Relaxed structures: TaS

Films of TaS with (11-20) faces were cut to different thicknesses. Each has the bulk's composition, and bare surfaces. The in-plane lattice was held at the bulk's, and all atoms relaxed.

TaS (P-6m2), relaxed in PBE (GPAW):
{"group": "P-6m2", "cell": {"a": 3.273, "c": 3.344}, "sites": [["S", "1b", 0, 0, 0.5], ["Ta", "1e", "2/3", "1/3", 0]]}

The (11-20) surface of TaS (P-6m2), 4.9 Å film, relaxed in PBE (GPAW):
6
Lattice="3.3442 0 0 0 5.6698 0 0 0 16.273" pbc="T T F"
S 1.672 2.768 6.243
Ta 0 4.584 6.879
S 1.672 0.227 8.137
Ta 0 2.078 8.137
Ta 0 4.584 9.394
S 1.672 2.768 10.031

The (11-20) surface of TaS (P-6m2), 6.5 Å film, relaxed in PBE (GPAW):
8
Lattice="3.3442 0 0 0 5.6698 0 0 0 17.9096" pbc="T T F"
S 1.672 2.782 6.317
Ta 0 4.587 6.856
S 1.672 0.104 8.121
Ta 0 1.976 8.154
S 1.672 2.939 9.788
Ta 0 4.811 9.756
Ta 0 1.753 11.054
S 1.672 5.617 11.593

The (11-20) surface of TaS (P-6m2), 8.2 Å film, relaxed in PBE (GPAW):
10
Lattice="3.3442 0 0 0 5.6698 0 0 0 19.5461" pbc="T T F"
S 1.672 2.716 6.275
Ta 0 4.523 6.831
S 1.672 0.099 8.092
Ta 0 2.003 8.135
S 1.672 2.914 9.773
Ta 0 4.862 9.773
Ta 0 2.003 11.411
S 1.672 0.099 11.454
Ta 0 4.523 12.715
S 1.672 2.716 13.271

The (11-20) surface of TaS (P-6m2), 9.8 Å film, relaxed in PBE (GPAW):
12
Lattice="3.3442 0 0 0 5.6698 0 0 0 21.1826" pbc="T T F"
S 1.672 2.685 6.244
Ta 0 4.519 6.821
S 1.672 0.077 8.081
Ta 0 1.996 8.079
S 1.672 2.906 9.758
Ta 0 4.826 9.751
S 1.672 0.071 11.424
Ta 0 1.991 11.432
S 1.672 2.912 13.101
Ta 0 4.831 13.104
Ta 0 1.685 14.361
S 1.672 5.52 14.939
